AgCo2NiF8 (Cmmm)

The starting structure is a calculated one from the Alexandria database (agm004910221).

We optimised the atoms and lattice with plane-wave r2SCAN in our DFT code, keeping the symmetry. For comparison we relaxed it with PBEsol (our DFT code) and the machine-learned potential SevenNet-0.

Computing times, on virtual CPUs of a shared AMD EPYC server
Method | k-points | One run
r2SCAN (our DFT code) | 5×5×4 | 93 s on 1 CPU
r2SCAN (VASP) | 5×5×4 | not given
PBEsol (our DFT code) | 5×5×4 | 48 s on 1 CPU
r2SCAN+rVV10 (our DFT code) | 5×5×4 | 52 s on 1 CPU
HSEsol (our DFT code) | 3×3×3 | 64 s on 2 CPUs
HSE06 (our DFT code) | 3×3×3 | 58 s on 2 CPUs
SevenNet-0 | n/a | under 1 s on 1 CPU
PBEsol+DMFT (w2dynamics) | 8×8×6 | not given
One run is the wall time to compute the 12-atom cell from scratch, at fixed geometry with those k-points, plus any analysis of its bands, orbitals and charges, which differs between methods. Semilocal runs correct the energies, forces and stresses of HSEsol (our DFT code) and HSE06 (our DFT code) for a coarse k-mesh, and a single run's time leaves them out. DMFT's k-points and times are for primitive cells, which can have fewer atoms, and one run covers its bands and all the iterations of its loop.

Bulk AgCo2NiF8 was computed with parallel spins. At its relaxed geometry under PBEsol, the lower of two antiparallel starts ends about 60 meV per magnetic atom lower, so the moment, gap and stability given are not the ground state's.

Orthorhombic, Cmmm (No. 65), with a = 6.649 Å, b = 6.772 Å, c = 6.506 Å
F 4i (0, 0.326, 0), 4j (0, 0.303, 1/2), 8o (0.212, 0, 0.283)
Co 4l (0, 1/2, 0.257)
Ni 2d (0, 0, 1/2)
Ag 2a (0, 0, 0)

Co has 6 F at 1.92 to 2.07 Å; Ni has 6 F at 2.00 to 2.05 Å; Ag has 6 F at 2.21 to 2.32 Å.

At 0 K, PBEsol finds no imaginary vibration at the zone centre.

Property | r2SCAN | PBEsol | SevenNet-0
Formation energy (eV/atom) | −2.029 | −1.522 | n/a
Spin moment per atom (μB) | 0.75 | 0.75 | n/a
Volume per atom (Å³) | 12.21 | 12.12 | 12.78
Bulk modulus (GPa) | n/a | 106 | 86
Shear modulus (GPa) | n/a | 26 | 19
Debye temperature from elasticity (K) | n/a | 336 | 290
Highest TO phonon at Γ (cm⁻¹) | n/a | 464 | 374

It has no band gap in r2SCAN. It has none in HSEsol or HSE06 either. Dynamical mean-field theory (PBEsol+DMFT in w2dynamics; U = 8.1 eV and J = 0.88 eV on Co d; U = 8.9 eV and J = 0.93 eV on Ni d; a static U of 12 eV on F p) describes the paramagnet at 600 K. Such results depend on U and J, and some true Mott insulators stay metals. The paramagnet is a metal whose carriers scatter off the localised d electrons of Co, so no mass enhancement is given. It has unscreened d moments of up to 2.9 μB.